Relaxed structures: CuAlS2

In CuAlS2, every Cu atom was replaced by Li or Au. Each began in the structure of CuAlS2, and the atoms and the lattice relaxed within its symmetry.

AuAlS2 (I-42d), unstable to distortion according to a learned potential, relaxed in WC (GPAW):
{"group": "I-42d", "cell": {"a": 5.574, "c": 10.616}, "sites": [["Al", "4b", 0, 0, 0.5], ["Au", "4a", 0, 0, 0], ["S", "8d", 0.2155, 0.75, 0.625]]}
